Relaxed structures: PdAu3

In PdAu3, every Au atom was replaced by Li, Fe, Cu or Cd. Each began in the structure of PdAu3, and the atoms and the lattice relaxed within its symmetry.

PdLi3 (Pm-3m), relaxed in PBEsol:
{"group": "Pm-3m", "cell": {"a": 3.846}, "sites": [["Li", "3c", 0, 0.5, 0.5], ["Pd", "1a", 0, 0, 0]]}

PdCd3 (Pm-3m), relaxed in PBEsol:
{"group": "Pm-3m", "cell": {"a": 4.161}, "sites": [["Cd", "3c", 0, 0.5, 0.5], ["Pd", "1a", 0, 0, 0]]}

PdCu3 (Pm-3m), held on the lattice of PdAu3, relaxed in PBEsol:
{"group": "Pm-3m", "cell": {"a": 4.027}, "sites": [["Cu", "3c", 0, 0.5, 0.5], ["Pd", "1a", 0, 0, 0]]}
